Relaxed structures: BaSrTe2

Films of BaSrTe2 with (11-20) faces were cut to different thicknesses. Each has the bulk's composition, and bare surfaces. Indices refer to the conventional cell of the ordered crystal (R3m). The in-plane lattice was held at the bulk's, and all atoms relaxed.

BaSrTe2 (R3m), relaxed in HSE06:
{"group": "R3m", "cell": {"a": 4.756, "c": 24.868}, "sites": [["Ba", "3a", 0, 0, 0], ["Sr", "3a", 0, 0, 0.8308], ["Te", "3a", 0, 0, 0.2438], ["Te", "3a", 0, 0, 0.42]]}

BaSrTe2 (R3m), relaxed in r2SCAN+D4:
{"group": "R3m", "cell": {"a": 4.745, "c": 24.868}, "sites": [["Ba", "3a", 0, 0, 0], ["Sr", "3a", 0, 0, 0.1692], ["Te", "3a", 0, 0, 0.5797], ["Te", "3a", 0, 0, 0.7564]]}

The (11-20) surface of BaSrTe2 (R3m), 4.7 Å film, relaxed in HSE06:
8
Lattice="8.7312 -0.0084 0 -2.5845 7.824 0 0 0 15.3426" pbc="T T F"
Te 6.394 0.432 6.332
Te 1.546 2.294 6.614
Ba 7.394 3.77 6.665
Sr 2.742 5.261 7.111
Sr 4.035 1.349 8.232
Te 0.254 6.206 8.728
Ba 6.102 7.682 8.677
Te 5.102 4.344 9.011

The (11-20) surface of BaSrTe2 (R3m), 4.7 Å film, relaxed in PBEsol:
8
Lattice="8.6235 -0.0001 0 -2.5453 7.7053 0 0 0 15.3426" pbc="T T F"
Te 6.324 0.443 6.342
Ba 7.296 3.746 6.643
Te 1.518 2.234 6.658
Sr 2.727 5.175 7.082
Sr 4 1.323 8.261
Te 0.245 6.087 8.685
Ba 6.023 7.599 8.699
Te 5.051 4.296 9.001

The (11-20) surface of BaSrTe2 (R3m), 4.7 Å film, relaxed in r2SCAN:
8
Lattice="8.7569 -0.0045 0 -2.5885 7.8363 0 0 0 15.3426" pbc="T T F"
Te 6.412 0.431 6.329
Te 1.553 2.299 6.617
Ba 7.414 3.786 6.648
Sr 2.756 5.269 7.107
Sr 4.05 1.351 8.235
Te 0.259 6.217 8.726
Ba 6.12 7.704 8.695
Te 5.117 4.349 9.014

The (11-20) surface of BaSrTe2 (R3m), 4.7 Å film, relaxed in r2SCAN+D4:
8
Lattice="8.7328 -0.0004 0 -2.5778 7.8038 0 0 0 15.3426" pbc="T T F"
Te 6.397 0.432 6.325
Te 1.55 2.283 6.608
Ba 7.392 3.785 6.636
Sr 2.752 5.246 7.103
Sr 4.04 1.344 8.239
Te 0.261 6.185 8.735
Ba 6.103 7.687 8.707
Te 5.108 4.334 9.017

The (11-20) surface of BaSrTe2 (R3m), 7.0 Å film, relaxed in HSE06:
12
Lattice="8.7312 -0.0084 0 -2.5845 7.824 0 0 0 17.6852" pbc="T T F"
Ba 7.439 3.563 6.449
Te 6.218 0.516 6.489
Te 1.714 2.292 6.474
Sr 2.706 5.31 6.835
Ba 0.011 0.129 8.843
Sr 3.975 1.353 8.843
Te 5.122 4.521 8.843
Te 0.237 5.913 8.843
Sr 2.706 5.31 10.851
Te 6.218 0.516 11.196
Te 1.714 2.292 11.211
Ba 7.439 3.563 11.237

The (11-20) surface of BaSrTe2 (R3m), 7.0 Å film, relaxed in PBEsol:
12
Lattice="8.6235 -0.0001 0 -2.5453 7.7053 0 0 0 17.6852" pbc="T T F"
Te 6.141 0.527 6.516
Te 1.689 2.234 6.518
Ba 7.349 3.545 6.47
Sr 2.684 5.227 6.847
Ba 0.01 0.134 8.843
Sr 3.93 1.328 8.843
Te 5.068 4.461 8.843
Te 0.237 5.807 8.843
Sr 2.684 5.227 10.838
Te 6.141 0.527 11.169
Te 1.689 2.234 11.167
Ba 7.349 3.545 11.215

The (11-20) surface of BaSrTe2 (R3m), 7.0 Å film, relaxed in r2SCAN:
12
Lattice="8.7569 -0.0045 0 -2.5885 7.8363 0 0 0 17.6852" pbc="T T F"
Ba 7.46 3.581 6.436
Te 6.234 0.52 6.483
Te 1.721 2.292 6.474
Sr 2.718 5.319 6.826
Ba 0.012 0.127 8.843
Sr 3.988 1.354 8.843
Te 5.131 4.526 8.843
Te 0.25 5.928 8.843
Sr 2.718 5.319 10.859
Te 6.234 0.52 11.202
Te 1.721 2.292 11.211
Ba 7.46 3.581 11.25

The (11-20) surface of BaSrTe2 (R3m), 7.0 Å film, relaxed in r2SCAN+D4:
12
Lattice="8.7328 -0.0004 0 -2.5778 7.8038 0 0 0 17.6852" pbc="T T F"
Ba 7.44 3.581 6.431
Te 6.216 0.524 6.483
Te 1.717 2.273 6.476
Sr 2.715 5.296 6.825
Ba 0.01 0.131 8.843
Sr 3.978 1.348 8.843
Te 5.121 4.51 8.843
Te 0.252 5.901 8.843
Sr 2.715 5.296 10.86
Te 6.216 0.524 11.202
Te 1.717 2.273 11.21
Ba 7.44 3.581 11.254

The (11-20) surface of BaSrTe2 (R3m), 9.4 Å film, relaxed in HSE06:
16
Lattice="8.7312 -0.0084 0 -2.5845 7.824 0 0 0 20.0278" pbc="T T F"
Te 6.214 0.516 6.402
Te 1.698 2.278 6.47
Ba 7.426 3.61 6.555
Sr 2.72 5.297 6.901
Ba 0.025 0.048 8.642
Sr 3.985 1.333 8.678
Te 0.299 5.936 8.839
Te 5.055 4.504 8.909
Te 6.347 0.592 11.118
Te 1.591 2.024 11.189
Sr 2.693 5.245 11.35
Ba -1.268 3.96 11.386
Sr 4.012 1.385 13.127
Ba 6.134 7.522 13.473
Te 4.922 4.428 13.625
Te 0.405 6.19 13.558

The (11-20) surface of BaSrTe2 (R3m), 9.4 Å film, relaxed in PBEsol:
16
Lattice="8.6235 -0.0001 0 -2.5453 7.7053 0 0 0 20.0278" pbc="T T F"
Te 6.137 0.528 6.451
Te 1.674 2.225 6.53
Ba 7.333 3.589 6.591
Sr 2.697 5.216 6.918
Ba 0.024 0.049 8.669
Sr 3.94 1.311 8.715
Te 4.996 4.447 8.931
Te 0.305 5.834 8.857
Te 6.268 0.594 11.097
Te 1.578 1.981 11.17
Sr 2.667 5.163 11.313
Ba -1.249 3.901 11.358
Sr 3.97 1.363 13.109
Ba 6.061 7.442 13.436
Te 0.401 6.077 13.497
Te 4.864 4.381 13.577

The (11-20) surface of BaSrTe2 (R3m), 9.4 Å film, relaxed in r2SCAN:
16
Lattice="8.7569 -0.0045 0 -2.5885 7.8363 0 0 0 20.0278" pbc="T T F"
Te 6.229 0.52 6.397
Te 1.705 2.279 6.467
Ba 7.447 3.626 6.537
Sr 2.731 5.305 6.888
Ba 0.025 0.048 8.644
Sr 3.999 1.335 8.68
Te 0.311 5.948 8.838
Te 5.065 4.513 8.907
Te 6.359 0.594 11.121
Te 1.605 2.03 11.19
Sr 2.704 5.254 11.347
Ba -1.269 3.966 11.384
Sr 4.026 1.387 13.139
Ba 6.153 7.544 13.49
Te 4.935 4.438 13.631
Te 0.411 6.197 13.56

The (11-20) surface of BaSrTe2 (R3m), 9.4 Å film, relaxed in r2SCAN+D4:
16
Lattice="8.7328 -0.0004 0 -2.5778 7.8038 0 0 0 20.0278" pbc="T T F"
Te 6.212 0.524 6.402
Te 1.702 2.262 6.472
Ba 7.427 3.626 6.537
Sr 2.727 5.283 6.887
Ba 0.025 0.049 8.648
Sr 3.989 1.33 8.688
Te 0.315 5.92 8.843
Te 5.052 4.498 8.912
Te 6.341 0.596 11.116
Te 1.604 2.019 11.185
Sr 2.7 5.232 11.34
Ba -1.264 3.951 11.38
Sr 4.016 1.382 13.14
Ba 6.138 7.528 13.491
Te 4.923 4.425 13.626
Te 0.413 6.164 13.556

The (11-20) surface of BaSrTe2 (R3m), 11.7 Å film, relaxed in HSE06:
20
Lattice="8.7312 -0.0084 0 -2.5845 7.824 0 0 0 22.3703" pbc="T T F"
Te 6.214 0.518 6.421
Te 1.686 2.274 6.473
Ba 7.42 3.594 6.468
Sr 2.707 5.3 6.832
Ba 0.006 0.072 8.717
Sr 3.987 1.335 8.738
Te 5.056 4.52 8.83
Te 0.3 5.927 8.804
Te 6.254 0.601 11.185
Te 1.716 2.028 11.185
Ba -1.246 3.858 11.185
Sr 2.713 5.239 11.185
Te 5.056 4.52 13.54
Sr 3.987 1.335 13.632
Te 0.3 5.927 13.566
Ba 0.006 0.072 13.653
Sr 2.707 5.3 15.538
Te 6.214 0.518 15.95
Te 1.686 2.274 15.897
Ba 7.42 3.594 15.902

The (11-20) surface of BaSrTe2 (R3m), 11.7 Å film, relaxed in PBEsol:
20
Lattice="8.6235 -0.0001 0 -2.5453 7.7053 0 0 0 22.3703" pbc="T T F"
Te 6.141 0.531 6.483
Ba 7.327 3.578 6.527
Te 1.66 2.222 6.555
Sr 2.685 5.22 6.872
Ba 0.004 0.073 8.76
Sr 3.944 1.314 8.779
Te 0.303 5.831 8.838
Te 4.997 4.46 8.872
Te 6.176 0.599 11.185
Te 1.698 1.986 11.185
Ba -1.224 3.795 11.185
Sr 2.682 5.158 11.185
Te 4.997 4.46 13.499
Te 0.303 5.831 13.533
Ba 0.004 0.073 13.61
Sr 3.944 1.314 13.591
Sr 2.685 5.22 15.499
Te 1.66 2.222 15.816
Ba 7.327 3.578 15.844
Te 6.141 0.531 15.888

The (11-20) surface of BaSrTe2 (R3m), 11.7 Å film, relaxed in r2SCAN:
20
Lattice="8.7569 -0.0045 0 -2.5885 7.8363 0 0 0 22.3703" pbc="T T F"
Te 6.229 0.523 6.411
Ba 7.441 3.611 6.45
Te 1.693 2.275 6.469
Sr 2.719 5.308 6.82
Ba 0.006 0.071 8.714
Sr 4.001 1.338 8.736
Te 5.066 4.527 8.828
Te 0.312 5.941 8.801
Te 6.268 0.605 11.185
Te 1.726 2.031 11.185
Ba -1.247 3.866 11.185
Sr 2.724 5.249 11.185
Te 5.066 4.527 13.543
Sr 4.001 1.338 13.635
Te 0.312 5.941 13.569
Ba 0.006 0.071 13.656
Sr 2.719 5.308 15.551
Te 1.693 2.275 15.902
Ba 7.441 3.611 15.92
Te 6.229 0.523 15.959

The (11-20) surface of BaSrTe2 (R3m), 11.7 Å film, relaxed in r2SCAN+D4:
20
Lattice="8.7328 -0.0004 0 -2.5778 7.8038 0 0 0 22.3703" pbc="T T F"
Te 6.212 0.527 6.42
Te 1.689 2.259 6.479
Ba 7.42 3.612 6.456
Sr 2.715 5.287 6.824
Ba 0.006 0.072 8.723
Sr 3.991 1.332 8.744
Te 5.053 4.512 8.838
Te 0.315 5.915 8.81
Te 6.25 0.604 11.185
Te 1.724 2.02 11.185
Ba -1.241 3.849 11.185
Sr 2.718 5.227 11.185
Te 5.053 4.512 13.532
Ba 0.006 0.072 13.647
Sr 3.991 1.332 13.626
Te 0.315 5.915 13.56
Sr 2.715 5.287 15.546
Te 1.689 2.259 15.891
Ba 7.42 3.612 15.915
Te 6.212 0.527 15.95
